Relaxed structures: Ni7Si

In Ni7Si, every Ni atom was replaced by Fe, Pd, Pt or Au. Each began in the structure of Ni7Si, and the atoms and the lattice relaxed within its symmetry.

Pd7Si (Fm-3m), unstable to distortion according to a learned potential, relaxed in r2SCAN (VASP):
{"group": "Fm-3m", "cell": {"a": 7.76}, "sites": [["Pd", "4a", 0, 0, 0], ["Pd", "24d", 0, 0.25, 0.25], ["Si", "4b", 0, 0, 0.5]]}

Pt7Si (Fm-3m), unstable to distortion according to a learned potential, relaxed in PBEsol (GPAW):
{"group": "Fm-3m", "cell": {"a": 7.794}, "sites": [["Pt", "4a", 0, 0, 0], ["Pt", "24d", 0, 0.25, 0.25], ["Si", "4b", 0, 0, 0.5]]}
